Relaxed structures from a DFT study of interstitial Mo in HfSiO4 (I41/amd)

They can include metastable forms and reference structures, such as a clean host or a free molecule. Learned potentials proposed many of the starting structures, and made any amorphous part.

A periodic cell (Hf16MoO64Si16), relaxed in HSE06:
97
Lattice="6.5812 -6.5812 5.9708 6.5812 6.5812 5.9708 -6.5812 -6.5812 5.9708" pbc="T T T"
Mo 1.637 0.187 1.488
O -1.225 -1.709 2.662
O 1.232 -1.638 2.699
Si -0.019 -1.653 3.738
Hf 3.315 1.616 3.706
O 3.295 -2.876 4.162
O 3.323 -0.449 4.158
O 0.005 -2.866 4.81
O -0.025 -0.429 4.799
Hf 0.009 -4.948 5.203
Si 3.288 -1.659 5.232
O 2.055 -4.956 5.642
O -2.059 -4.883 5.565
O 4.45 -4.902 5.591
O 2.065 1.613 5.608
O 4.492 1.633 5.633
O -4.494 -4.932 5.729
O 2.069 -1.656 6.298
O 4.497 -1.652 6.309
Si -3.166 -4.899 6.727
Si 3.274 -4.945 6.71
Hf -0.011 -1.657 6.714
Hf 6.575 -1.65 6.708
Si 3.269 1.627 6.697
Hf 6.499 4.889 6.672
O -0.005 -6.159 7.131
O 6.098 -6.149 7.134
O -0.01 -3.736 7.13
O 6.467 -3.706 7.112
O 6.58 0.412 7.125
O 6.589 2.829 7.113
O 3.28 -6.159 7.787
O -2.825 -6.149 7.786
O -3.193 -3.706 7.808
O 3.286 -3.735 7.789
O 3.275 0.419 7.781
O 3.256 2.838 7.779
Hf -3.223 -8.274 8.247
Hf 3.282 -8.239 8.2
Si 0.001 -4.946 8.208
Si 6.441 -4.9 8.191
Hf 3.285 -1.657 8.204
Si 6.578 1.626 8.194
O -1.167 -8.284 8.628
O 1.235 -8.234 8.627
O -1.222 -1.654 8.609
O 1.206 -1.656 8.622
O 5.354 -1.655 8.632
O 7.78 -1.666 8.617
O 7.77 -4.933 9.189
O 1.22 -4.955 9.276
O -1.175 -4.904 9.327
O 5.359 1.635 9.253
O 7.783 1.631 9.281
O 5.334 -4.882 9.354
Si 0.032 -8.255 9.708
Hf 3.265 -4.949 9.716
Si -0.014 -1.659 9.688
Si 6.572 -1.661 9.7
Hf 3.29 1.638 9.672
Hf 9.862 1.631 9.699
O 3.262 -9.457 10.114
O 3.293 -7.027 10.115
O 3.271 -2.866 10.108
O 9.834 -2.881 10.106
O 9.851 -0.451 10.116
O 3.301 -0.429 10.119
O 0.022 -9.463 10.783
O 0.006 -7.033 10.773
O -0.022 -2.877 10.757
O 6.593 -2.875 10.776
O -0.052 -0.449 10.761
O 6.562 -0.446 10.775
Hf -0.038 -11.547 11.213
Si 3.284 -8.242 11.189
Hf -0.005 -4.952 11.189
Hf 6.565 -4.945 11.218
Si 3.293 -1.653 11.18
Si 9.824 -1.673 11.181
O 2.073 -4.95 11.609
O 4.497 -4.947 11.637
O 2.041 -1.638 12.218
O 2.077 -8.246 12.273
O 4.502 -8.236 12.256
O 4.499 -1.707 12.257
O 8.621 -1.651 12.262
O 11.021 -1.703 12.264
Si 3.278 -4.955 12.695
Hf 6.572 -1.659 12.693
O 6.582 -6.163 13.109
O 6.6 -3.743 13.11
O 3.276 -6.169 13.765
O 3.267 -3.751 13.775
Hf 3.282 -8.23 14.178
Si 6.587 -4.954 14.192
O 7.791 -4.97 15.281
O 5.364 -4.948 15.257

A periodic cell (Hf16MoO64Si16, charge -1, net moment 1 μB), relaxed in HSE06:
97
Lattice="6.5812 -6.5812 5.9708 6.5812 6.5812 5.9708 -6.5812 -6.5812 5.9708" pbc="T T T"
O 1.183 -1.626 2.613
O -1.257 -1.708 2.67
Si -0.03 -1.608 3.712
Hf 3.263 1.668 3.761
O 3.254 -2.857 4.141
O 3.241 -0.431 4.124
O 0.025 -2.834 4.782
O 0.019 -0.407 4.797
Hf 0.013 -4.917 5.204
Si 3.27 -1.637 5.21
O -2.055 -4.86 5.592
O 2.049 -4.947 5.643
O 4.422 -4.868 5.564
O 4.504 1.61 5.637
O -4.473 -4.962 5.703
O 2.09 1.576 5.713
O 2.075 -1.648 6.297
O 4.489 -1.635 6.275
Hf 6.443 4.834 6.617
Si 3.277 -4.95 6.701
Si -3.18 -4.868 6.738
Hf 6.567 -1.702 6.722
Hf -0.004 -1.635 6.691
Si 3.317 1.608 6.741
O 6.065 -6.258 6.939
O -0.01 -6.141 7.131
O -0.008 -3.722 7.122
O 6.481 -3.719 7.15
O 6.595 0.379 7.136
O 6.545 2.782 7.101
Mo -5.025 -6.448 7.287
O 3.276 -6.17 7.766
O -2.944 -6.142 7.771
O -3.194 -3.685 7.816
O 3.312 -3.746 7.776
O 3.332 0.404 7.825
O 3.293 2.828 7.808
Hf -3.254 -8.296 8.221
Hf 3.269 -8.249 8.205
Si 0.016 -4.931 8.212
Hf 3.295 -1.676 8.197
Si 6.573 1.598 8.194
Si 6.81 -4.901 8.292
O -1.196 -8.262 8.645
O 1.213 -8.243 8.632
O 1.221 -1.715 8.599
O -1.216 -1.64 8.582
O 5.356 -1.627 8.621
O 7.78 -1.667 8.668
O 5.457 -4.975 9.301
O -1.182 -4.934 9.306
O 1.247 -4.948 9.266
O 5.367 1.625 9.272
O 7.789 1.649 9.267
O 7.785 -4.408 9.589
Si 0.013 -8.266 9.717
Hf 3.376 -4.967 9.668
Si -0.004 -1.691 9.651
Si 6.545 -1.632 9.723
Hf 3.289 1.617 9.695
Hf 9.865 1.643 9.688
O 3.238 -9.466 10.128
O 3.281 -7.038 10.108
O 3.353 -2.893 10.067
O 9.907 -2.846 10.113
O 3.264 -0.465 10.146
O 9.839 -0.431 10.124
O -0.074 -2.91 10.715
O 0.031 -0.479 10.701
O 0 -9.47 10.791
O 0.011 -7.045 10.776
O 6.562 -0.389 10.765
O 6.411 -2.769 10.871
Si 3.274 -8.245 11.191
Hf 0.014 -4.979 11.173
Hf 6.589 -4.873 11.225
Si 3.283 -1.718 11.177
Si 9.798 -1.654 11.186
Hf -0.086 -11.571 11.268
O 2.084 -4.956 11.595
O 4.499 -4.955 11.607
O 4.503 -8.23 12.239
O 2.043 -1.9 12.191
O 8.583 -1.663 12.248
O 2.077 -8.252 12.288
O 4.461 -1.662 12.29
O 10.972 -1.719 12.276
Si 3.285 -4.964 12.673
Hf 6.535 -1.63 12.706
O 6.591 -6.165 13.128
O 6.585 -3.73 13.142
O 3.28 -6.173 13.752
O 3.313 -3.774 13.773
Hf 3.281 -8.218 14.189
Si 6.594 -4.958 14.209
O 5.364 -4.967 15.262
O 7.809 -4.964 15.276

A periodic cell (Hf16MoO64Si16, charge -2), relaxed in HSE06:
97
Lattice="6.5812 -6.5812 5.9708 6.5812 6.5812 5.9708 -6.5812 -6.5812 5.9708" pbc="T T T"
O 1.203 -1.646 2.629
O -1.248 -1.695 2.667
Hf 3.069 1.574 3.563
Si -0.017 -1.593 3.71
O 3.314 -0.464 4.141
O 3.272 -2.881 4.162
O 0.023 -2.823 4.782
O 0.024 -0.399 4.804
Hf 0.016 -4.907 5.199
Si 3.292 -1.659 5.224
O -2.048 -4.866 5.557
O 2.058 -4.948 5.647
O 4.439 -4.892 5.58
O -4.456 -4.954 5.674
O 2.073 1.528 5.672
O 4.547 1.584 5.705
O 2.084 -1.659 6.298
O 4.499 -1.664 6.301
Hf 6.461 4.872 6.616
Si 3.285 -4.96 6.706
Si -3.168 -4.884 6.715
Hf 6.577 -1.703 6.732
Hf -0.004 -1.633 6.688
Si 3.304 1.589 6.704
O 6.102 -6.252 6.985
O 0.002 -6.136 7.127
O -0.013 -3.722 7.118
O 6.616 0.381 7.145
O 6.571 2.811 7.105
O 6.496 -3.727 7.163
Mo -4.951 -6.409 7.363
O -2.817 -6.156 7.732
O 3.276 -6.184 7.765
O 3.312 -3.755 7.785
O -3.147 -3.661 7.751
O 3.299 0.396 7.817
O 3.253 2.813 7.786
Hf -3.241 -8.267 8.245
Hf 3.275 -8.265 8.191
Si -0.006 -4.93 8.22
Hf 3.294 -1.676 8.204
Si 6.584 1.615 8.183
Si 6.828 -4.887 8.341
O -1.172 -8.282 8.649
O 1.226 -8.246 8.635
O 1.217 -1.706 8.604
O -1.216 -1.643 8.569
O 5.353 -1.631 8.629
O 7.771 -1.645 8.67
O 5.367 1.638 9.249
O 5.435 -4.987 9.32
O -1.195 -4.934 9.313
O 1.242 -4.947 9.257
O 7.789 1.657 9.274
O 7.691 -4.218 9.621
Si -0.016 -1.694 9.649
Si 0.03 -8.279 9.727
Hf 3.356 -4.97 9.68
Si 6.539 -1.628 9.733
Hf 3.29 1.617 9.675
Hf 9.872 1.632 9.695
O 3.252 -9.463 10.114
O 3.274 -7.04 10.104
O 3.331 -2.89 10.082
O 9.888 -2.871 10.073
O 3.28 -0.463 10.139
O 9.848 -0.447 10.13
O -0.068 -2.902 10.718
O -0.023 -0.478 10.693
O 0.015 -9.484 10.801
O 0.021 -7.06 10.786
O 6.568 -0.375 10.763
O 6.337 -2.732 10.908
Si 3.278 -8.245 11.185
Hf -0.038 -4.976 11.165
Hf 6.568 -4.85 11.237
Si 3.276 -1.703 11.183
Si 9.801 -1.7 11.165
Hf -0.046 -11.596 11.298
O 2.069 -4.956 11.594
O 4.483 -4.952 11.622
O 4.511 -8.21 12.224
O 2.009 -1.818 12.173
O 8.584 -1.686 12.235
O 2.084 -8.258 12.285
O 4.443 -1.67 12.303
O 10.979 -1.741 12.265
Si 3.261 -4.958 12.681
Hf 6.53 -1.619 12.715
O 6.579 -6.166 13.135
O 6.591 -3.731 13.146
O 3.271 -6.171 13.758
O 3.287 -3.764 13.776
Hf 3.282 -8.231 14.194
Si 6.588 -4.959 14.214
O 5.358 -4.96 15.26
O 7.805 -4.978 15.276

A periodic cell (Hf16MoO64Si16, charge -3, net moment 1 μB), relaxed in HSE06:
97
Lattice="6.5812 -6.5812 5.9708 6.5812 6.5812 5.9708 -6.5812 -6.5812 5.9708" pbc="T T T"
Mo 1.627 0.057 1.495
O -1.18 -1.652 2.609
O 1.268 -1.843 2.717
Hf 3.198 1.589 3.604
Si 0.011 -1.638 3.709
O 3.34 -2.909 4.203
O 3.251 -0.484 4.221
O -0.053 -2.847 4.811
O 0.038 -0.432 4.797
Hf -0.099 -4.927 5.244
Si 3.289 -1.692 5.267
O -2.191 -4.974 5.61
O 4.458 -4.919 5.591
O 4.506 1.592 5.64
O 2.033 -4.938 5.661
O 2.053 1.538 5.707
O 2.07 -1.718 6.322
O 4.497 -1.654 6.339
Si -3.602 -4.895 6.584
Hf 6.466 4.847 6.603
Si 3.286 -4.941 6.695
Hf -0.014 -1.651 6.686
Hf 6.574 -1.709 6.729
Si 3.301 1.593 6.704
O 6.175 -6.284 6.936
O -0.009 -6.158 7.15
O -0.05 -3.74 7.126
O 6.594 0.377 7.15
O 6.524 2.781 7.1
O 6.509 -3.718 7.185
O -3.238 -3.719 7.736
O 3.286 -6.157 7.769
O 3.325 -3.74 7.793
O 3.328 0.397 7.795
O 3.292 2.836 7.758
O -2.909 -6.269 7.968
Hf 3.322 -8.221 8.178
Si -0.01 -4.941 8.223
Hf 3.289 -1.65 8.232
Si 6.582 1.603 8.205
Hf -3.192 -8.314 8.309
Si 6.884 -4.881 8.346
O -1.133 -8.294 8.644
O -1.222 -1.656 8.579
O 1.206 -1.722 8.59
O 5.356 -1.626 8.645
O 1.267 -8.274 8.663
O 7.774 -1.654 8.661
O 5.467 -4.964 9.312
O -1.183 -4.921 9.327
O 1.243 -4.939 9.257
O 5.372 1.635 9.282
O 7.789 1.65 9.28
O 7.755 -4.237 9.624
Si -0.011 -1.696 9.646
Si 0.052 -8.279 9.733
Hf 3.374 -4.927 9.676
Si 6.548 -1.632 9.733
Hf 9.878 1.603 9.713
Hf 3.274 1.711 9.671
O 3.495 -9.329 9.994
O 3.284 -6.97 10.115
O 9.934 -2.877 10.077
O 3.324 -2.848 10.109
O 9.83 -0.46 10.115
O 3.232 -0.432 10.122
O -0.062 -2.911 10.713
O 0.031 -0.486 10.689
O -0.075 -9.46 10.813
O 0.026 -7.043 10.774
O 6.574 -0.388 10.774
O 6.357 -2.746 10.898
Si 3.307 -8.213 11.157
Hf -0.021 -4.981 11.175
Hf 6.581 -4.87 11.224
Si 9.803 -1.696 11.156
Si 3.262 -1.638 11.21
Hf 0.081 -11.578 11.318
O 2.106 -10.832 11.272
O 2.067 -4.933 11.61
O 4.484 -4.948 11.609
O 2.08 -8.236 12.229
O 4.499 -8.207 12.245
O 2.01 -1.838 12.212
O 8.588 -1.693 12.226
O 10.988 -1.716 12.245
O 4.454 -1.647 12.308
Si 3.273 -4.979 12.685
Hf 6.534 -1.638 12.713
O 6.529 -6.185 13.095
O 6.564 -3.744 13.131
O 3.26 -6.205 13.74
O 3.332 -3.799 13.787
Hf 3.282 -8.291 14.159
Si 6.555 -4.988 14.187
O 5.349 -4.99 15.249
O 7.804 -5.039 15.182

A periodic cell (Hf16MoO64Si16, charge -4), relaxed in HSE06:
97
Lattice="6.5812 -6.5812 5.9708 6.5812 6.5812 5.9708 -6.5812 -6.5812 5.9708" pbc="T T T"
Mo 1.633 0.09 1.489
O -1.18 -1.663 2.612
O 1.272 -1.822 2.714
Hf 3.087 1.533 3.5
Si 0.015 -1.631 3.705
O 3.336 -2.911 4.21
O 3.325 -0.49 4.223
O -0.039 -2.844 4.807
O 0.03 -0.432 4.801
Hf -0.083 -4.927 5.232
Si 3.304 -1.696 5.27
O -2.163 -4.976 5.584
O 4.472 -4.935 5.584
O 2.04 -4.938 5.669
O 2.066 1.518 5.675
O 4.556 1.593 5.717
O 2.075 -1.709 6.319
O 4.5 -1.662 6.354
Si -3.572 -4.908 6.565
Hf 6.476 4.888 6.604
Si 3.305 -4.946 6.69
Hf -0.014 -1.651 6.68
Hf 6.58 -1.714 6.732
Si 3.299 1.587 6.694
O 6.114 -6.273 7.02
O -0.003 -6.16 7.148
O -0.053 -3.744 7.125
O 6.564 2.802 7.102
O 6.489 -3.708 7.217
O 6.618 0.378 7.154
O -3.215 -3.71 7.704
O 3.278 -6.16 7.771
O 3.328 -3.743 7.793
O 3.301 0.394 7.796
O 3.251 2.83 7.757
O -2.844 -6.266 7.896
Hf 3.325 -8.22 8.171
Si -0.028 -4.946 8.228
Hf 3.288 -1.652 8.238
Si 6.596 1.616 8.196
Hf -3.201 -8.275 8.313
Si 6.851 -4.901 8.36
O -1.126 -8.317 8.647
O -1.225 -1.663 8.564
O 1.199 -1.71 8.598
O 1.271 -8.275 8.667
O 5.35 -1.619 8.655
O 7.77 -1.649 8.661
O 1.236 -4.938 9.249
O 5.439 -4.972 9.336
O -1.196 -4.935 9.333
O 5.373 1.643 9.258
O 7.786 1.65 9.293
O 7.704 -4.195 9.622
Si -0.028 -1.696 9.647
Si 0.057 -8.296 9.744
Hf 3.358 -4.927 9.686
Si 6.547 -1.635 9.737
Hf 9.893 1.605 9.714
Hf 3.278 1.715 9.665
O 3.515 -9.32 9.979
O 3.278 -6.968 10.118
O 9.907 -2.889 10.06
O 3.312 -2.844 10.113
O 9.832 -0.469 10.113
O 3.241 -0.432 10.118
O -0.06 -2.912 10.708
O -0.048 -0.49 10.692
O -0.049 -9.471 10.829
O 0.024 -7.05 10.776
O 6.58 -0.387 10.772
O 6.339 -2.739 10.911
Si 9.799 -1.714 11.145
Si 3.309 -8.216 11.153
Hf -0.037 -4.977 11.175
Hf 6.578 -4.867 11.227
Si 3.259 -1.631 11.214
O 2.156 -10.782 11.271
Hf 0.191 -11.632 11.423
O 2.069 -4.932 11.596
O 4.483 -4.938 11.632
O 2.085 -8.231 12.228
O 4.505 -8.201 12.235
O 2.005 -1.822 12.209
O 8.585 -1.693 12.222
O 10.981 -1.736 12.242
O 4.454 -1.659 12.307
Si 3.259 -4.966 12.694
Hf 6.531 -1.639 12.719
O 6.557 -6.187 13.094
O 6.606 -3.751 13.132
O 3.236 -6.203 13.735
O 3.289 -3.778 13.786
Hf 3.276 -8.296 14.156
Si 6.557 -4.994 14.195
O 7.789 -5.061 15.216
O 5.296 -4.988 15.166

A periodic cell (Hf16MoO64Si16, charge +6), relaxed in DD-RSH-CAM:
97
Lattice="6.5812 -6.5812 5.9708 6.5812 6.5812 5.9708 -6.5812 -6.5812 5.9708" pbc="T T T"
O -1.313 -1.584 2.534
O 1.293 -1.764 2.724
Hf 3.378 1.561 3.841
O 3.38 -2.895 4.123
O 3.468 -0.474 4.084
Si 0.726 -1.713 4.19
O -0.081 -0.251 4.315
O -0.174 -2.82 4.873
Si 3.319 -1.667 5.127
Hf 0.01 -4.96 5.241
O -4.521 -5.089 5.602
O 1.723 -1.532 5.555
O 2.1 1.542 5.65
O 2.146 -4.992 5.705
O -2.091 -4.875 5.683
O 4.584 -4.877 5.661
O 4.506 1.556 5.683
O 4.283 -1.698 6.386
Hf 6.484 -1.594 6.562
Hf 6.628 4.719 6.612
Si -3.33 -5.03 6.666
Si 3.385 -4.897 6.731
Si 3.285 1.53 6.746
Hf -0.13 -1.763 6.854
O 6.788 -3.665 7.026
O -0.023 -6.162 7.108
O 6.551 2.771 7.136
O 6.545 -6.284 7.249
O 0.036 -3.765 7.178
O 6.629 0.374 7.183
O 3.729 -6.187 7.778
O -3.276 -6.105 7.837
O 3.253 0.337 7.813
O 3.289 2.749 7.806
O 3.212 -3.762 7.861
Hf 3.178 -8.42 8.139
Hf -3.207 -8.255 8.17
Si -0.013 -4.996 8.217
Si 7.859 -3.66 8.179
Si 6.588 1.596 8.255
Hf 3.366 -1.669 8.368
O -1.17 -8.26 8.555
O 1.213 -8.166 8.618
Mo 5.563 -6.413 8.637
O 1.229 -1.667 8.554
O 5.429 -1.655 8.594
O 7.804 -2.062 8.697
O -1.183 -1.69 8.673
O 1.18 -5.081 9.301
O -1.218 -4.894 9.281
O 5.205 -4.843 9.341
O 7.825 -4.73 9.337
O 5.375 1.587 9.314
O 7.789 1.682 9.337
Si -0.016 -8.233 9.653
Si 0.076 -1.666 9.709
Si 6.529 -1.672 9.745
Hf 3.302 1.624 9.713
Hf 9.89 1.636 9.727
Hf 3.127 -4.86 9.854
O 9.912 -2.899 10.047
O 3.218 -9.426 10.117
O 3.452 -6.993 10.094
O 3.345 -0.451 10.146
O 9.864 -0.483 10.108
O 3.279 -2.832 10.187
O -0.044 -9.429 10.721
O 0.111 -2.915 10.74
O 6.67 -0.447 10.738
O -0.116 -7.04 10.752
O 6.479 -2.85 10.824
O 0.047 -0.493 10.804
Hf 0.025 -11.51 11.087
Si 3.271 -8.205 11.183
Hf -0.019 -4.988 11.216
Si 9.901 -1.72 11.158
Si 3.302 -1.618 11.248
Hf 6.597 -4.834 11.287
O 2.06 -4.936 11.665
O 4.489 -4.938 11.659
O 11.115 -1.779 12.202
O 8.691 -1.719 12.25
O 4.453 -8.241 12.327
O 2.044 -8.118 12.252
O 2.101 -1.634 12.312
O 4.52 -1.613 12.28
Si 3.292 -4.923 12.728
Hf 6.587 -1.64 12.69
O 6.567 -6.204 13.026
O 6.632 -3.77 13.113
O 2.866 -10.293 13.641
O 3.262 -6.129 13.804
O 3.303 -3.732 13.786
Si 6.59 -5.015 14.15
Hf 3.378 -8.096 14.199
O 5.389 -5.024 15.23
O 7.789 -4.988 15.229

A periodic cell (Hf16MoO64Si16, charge +5, net moment 1 μB), relaxed in DD-RSH-CAM:
97
Lattice="6.5812 -6.5812 5.9708 6.5812 6.5812 5.9708 -6.5812 -6.5812 5.9708" pbc="T T T"
O -1.209 -1.761 2.648
O 1.214 -1.835 2.58
Si 0.091 -1.821 3.692
Hf 3.348 1.534 3.855
O 3.244 -0.5 4.144
O 3.258 -2.892 4.16
O -0.115 -0.278 4.259
O 0.043 -2.815 4.9
Hf 0.018 -4.976 5.244
Si 3.244 -1.696 5.226
O -4.524 -5.103 5.597
O 4.554 -4.866 5.648
O 2.118 -5.019 5.685
O -2.092 -4.883 5.683
O 2.078 1.575 5.658
O 4.49 1.553 5.671
O 4.457 -1.698 6.287
O 2.039 -1.628 6.291
Hf 6.499 -1.609 6.557
Hf 6.643 4.715 6.596
Si -3.333 -5.04 6.664
Si 3.345 -4.888 6.708
Si 3.272 1.56 6.736
Hf 0.034 -1.743 6.828
O 6.807 -3.681 7.017
O -0.023 -6.174 7.107
O 6.54 2.746 7.112
O 6.452 -6.286 7.19
O 0.013 -3.776 7.173
O 6.619 0.36 7.173
O -3.707 -3.714 7.663
O 3.631 -6.167 7.762
O -3.291 -6.115 7.843
O 3.212 -3.757 7.834
O 3.301 0.387 7.816
O 3.273 2.775 7.798
Hf 3.173 -8.407 8.147
Hf -3.271 -8.258 8.202
Si -0.027 -5 8.212
Si 7.869 -3.654 8.179
Hf 3.299 -1.653 8.216
Si 6.582 1.577 8.238
O -1.215 -8.251 8.585
O 1.196 -8.195 8.596
Mo 5.456 -6.325 8.573
O -1.172 -1.684 8.637
O 1.22 -1.661 8.641
O 5.402 -1.668 8.57
O 7.797 -2.057 8.683
O 1.172 -5.058 9.295
O -1.236 -4.942 9.279
O 7.839 -4.714 9.341
O 5.383 1.648 9.315
O 7.785 1.642 9.313
O 5.217 -4.762 9.415
Si -0.024 -8.247 9.648
Si 0.032 -1.671 9.719
Si 6.496 -1.679 9.722
Hf 3.295 1.612 9.7
Hf 9.872 1.645 9.725
Hf 3.131 -4.799 9.848
O 3.504 -6.993 10.043
O 3.238 -9.418 10.111
O 9.936 -2.902 10.058
O 3.263 -2.808 10.144
O 9.884 -0.486 10.101
O 3.355 -0.432 10.107
O -0.008 -9.449 10.704
O -0.067 -7.046 10.735
O 0.05 -2.926 10.742
O 6.635 -0.448 10.717
O 6.482 -2.842 10.822
O -0.004 -0.496 10.808
Hf 0.013 -11.52 11.088
Si 3.327 -8.191 11.173
Hf -0.03 -5.003 11.202
Hf 6.56 -4.851 11.238
Si 9.899 -1.715 11.164
Si 3.307 -1.597 11.205
O 2.047 -4.927 11.66
O 4.464 -4.923 11.67
O 2.107 -8.102 12.242
O 8.677 -1.711 12.242
O 4.531 -8.234 12.276
O 11.089 -1.748 12.264
O 2.096 -1.619 12.262
O 4.499 -1.613 12.277
Si 3.27 -4.917 12.732
Hf 6.56 -1.656 12.679
O 6.562 -6.191 13.01
O 6.597 -3.764 13.101
O 3.26 -6.127 13.801
O 3.28 -3.728 13.797
Si 6.575 -5.007 14.135
Hf 3.424 -8.099 14.165
O 5.379 -5.013 15.224
O 7.778 -4.997 15.216

A periodic cell (Hf16MoO64Si16, charge +4, net moment 2 μB), relaxed in DD-RSH-CAM:
97
Lattice="6.5812 -6.5812 5.9708 6.5812 6.5812 5.9708 -6.5812 -6.5812 5.9708" pbc="T T T"
O -1.221 -1.726 2.615
O 1.218 -1.415 2.59
Si -0.022 -1.594 3.707
Hf 3.385 1.646 3.745
O 3.317 -2.881 4.191
O 3.334 -0.461 4.221
O 0.023 -2.822 4.747
O -0.012 -0.389 4.772
Hf -0.011 -4.946 5.196
Si 3.29 -1.66 5.276
O -2.104 -5.053 5.546
O 4.436 -4.953 5.61
O 2.046 -4.94 5.635
O 2.068 1.672 5.561
O 4.485 1.705 5.627
O -4.607 -5.053 5.886
Si -3.247 -4.152 6.169
O 2.073 -1.687 6.319
O 4.492 -1.679 6.334
Hf 6.406 4.774 6.617
Si 3.244 -4.928 6.703
Hf 0.007 -1.647 6.726
Hf 6.557 -1.606 6.743
Si 3.251 1.676 6.67
O -0.002 -6.163 7.128
O -0.058 -3.741 7.091
O 6.413 -3.703 7.075
O 6.544 0.445 7.105
O 6.631 2.835 7.11
O 6.367 -6.143 7.176
Mo -4.808 -6.364 7.358
O -3.209 -3.635 7.654
O 3.264 0.432 7.717
O 3.303 -6.14 7.766
O 3.281 -3.758 7.808
O 3.259 2.847 7.818
O -3.12 -6.328 7.969
Hf 3.276 -8.159 8.076
Si -0.014 -4.941 8.175
Si 6.397 -4.814 8.196
Hf 3.279 -1.705 8.195
Si 6.584 1.628 8.185
Hf -3.043 -8.412 8.371
O -1.087 -8.288 8.645
O 1.299 -8.271 8.632
O 5.349 -1.663 8.644
O 7.759 -1.67 8.623
O -1.212 -1.623 8.629
O 1.201 -1.643 8.629
O 7.876 -5.031 8.876
O 5.359 1.656 9.22
O -1.198 -4.931 9.283
O 1.197 -4.943 9.255
O 7.762 1.627 9.281
O 5.36 -4.87 9.373
Hf 3.337 1.475 9.531
Si 0.118 -8.234 9.717
Hf 3.242 -4.944 9.717
Si 6.563 -1.666 9.703
Si -0.008 -1.626 9.691
Hf 9.81 1.603 9.707
O 3.305 -7.18 10.029
O 9.832 -2.872 10.055
O 3.317 -0.483 10.073
O 9.836 -0.449 10.11
O 3.242 -2.891 10.153
O 3.191 -9.722 10.796
O 0.085 -9.429 10.789
O 0.023 -7.022 10.761
O -0.025 -2.858 10.757
O 6.604 -2.887 10.767
O 6.552 -0.46 10.777
O -0.038 -0.438 10.802
Hf -0.153 -11.458 11.111
Si 9.804 -1.68 11.128
Hf 0.005 -4.973 11.158
Si 3.325 -1.663 11.183
Si 3.271 -8.139 11.291
Hf 6.512 -4.935 11.299
O 2.072 -4.995 11.589
O 4.458 -4.98 11.64
O 8.642 -1.65 12.234
O 11.012 -1.695 12.205
O 2.048 -1.466 12.204
O 2.065 -8.06 12.334
O 4.511 -8.102 12.296
O 4.487 -1.729 12.293
Si 3.248 -4.961 12.694
Hf 6.586 -1.641 12.652
O 6.599 -6.133 13.122
O 6.588 -3.735 13.116
O 3.267 -6.118 13.806
O 3.214 -3.743 13.755
Hf 3.283 -8.162 14.198
Si 6.596 -4.933 14.198
O 5.356 -4.894 15.243
O 7.786 -4.949 15.301

A periodic cell (Hf16MoO64Si16, charge +3, net moment 3 μB), relaxed in DD-RSH-CAM:
97
Lattice="6.5812 -6.5812 5.9708 6.5812 6.5812 5.9708 -6.5812 -6.5812 5.9708" pbc="T T T"
Mo 1.637 0.119 1.489
O -1.213 -1.731 2.634
O 1.213 -1.542 2.649
Si -0.033 -1.635 3.734
Hf 3.389 1.676 3.769
O 3.31 -0.464 4.099
O 3.322 -2.875 4.166
O 0.041 -2.847 4.781
O -0.038 -0.41 4.78
Hf 0.029 -4.941 5.194
Si 3.287 -1.637 5.227
O -2.066 -4.832 5.522
O 2.068 -4.956 5.644
O 4.45 -4.955 5.614
O 2.074 1.622 5.561
O 4.488 1.646 5.63
O -4.542 -5.054 5.981
O 2.075 -1.641 6.287
O 4.49 -1.625 6.294
Hf 6.363 4.745 6.625
Si 3.265 -4.947 6.725
Si -3.088 -4.815 6.71
Hf -0.006 -1.66 6.72
Hf 6.573 -1.633 6.72
Si 3.253 1.633 6.678
O -0.032 -6.148 7.118
O -0.014 -3.74 7.125
O 6.412 -3.708 7.083
O 6.59 0.416 7.112
O 6.603 2.804 7.108
O 6.262 -6.133 7.188
O -2.988 -6.134 7.73
O 3.307 -6.148 7.801
O -3.137 -3.708 7.836
O 3.289 -3.74 7.794
O 3.259 0.438 7.764
O 3.252 2.836 7.757
Hf 3.259 -8.225 8.224
Si 0.009 -4.946 8.194
Si 6.363 -4.815 8.209
Hf 3.281 -1.66 8.199
Si 6.594 1.601 8.191
Hf -3.088 -8.417 8.294
O -1.137 -8.281 8.639
O 1.23 -8.217 8.618
O 5.356 -1.665 8.636
O 7.768 -1.682 8.613
O -1.216 -1.625 8.625
O 1.199 -1.641 8.632
O 7.816 -5.054 8.938
O 5.378 1.629 9.229
O -1.175 -4.955 9.304
O 1.206 -4.956 9.275
O 7.783 1.626 9.278
O 5.34 -4.832 9.397
Hf 3.335 1.639 9.597
Si 0.067 -8.245 9.715
Hf 3.246 -4.941 9.725
Si 6.57 -1.669 9.699
Si -0.012 -1.637 9.692
Hf 9.84 1.59 9.72
O 3.237 -9.467 10.118
O 3.297 -7.041 10.117
O 9.819 -2.87 10.118
O 3.234 -2.847 10.138
O 9.838 -0.46 10.116
O 3.312 -0.41 10.139
O 0.037 -9.451 10.772
O 0.018 -7.042 10.774
O -0.047 -2.875 10.753
O 6.619 -2.886 10.771
O -0.035 -0.464 10.819
O 6.559 -0.46 10.772
Hf -0.114 -11.487 11.149
Si 3.286 -8.25 11.19
Hf 0.015 -4.991 11.17
Si 9.789 -1.664 11.175
Si 3.308 -1.634 11.185
Hf 6.521 -4.942 11.293
O 2.073 -4.956 11.612
O 4.478 -4.952 11.66
O 2.088 -8.263 12.276
O 4.5 -8.246 12.253
O 4.488 -1.731 12.285
O 10.993 -1.7 12.25
O 8.626 -1.635 12.272
O 2.062 -1.542 12.27
Si 3.262 -4.98 12.698
Hf 6.597 -1.644 12.665
O 6.597 -6.143 13.126
O 6.604 -3.745 13.132
O 3.265 -6.165 13.778
O 3.253 -3.778 13.782
Hf 3.283 -8.215 14.17
Si 6.603 -4.948 14.212
O 7.782 -4.959 15.329
O 5.368 -4.935 15.259
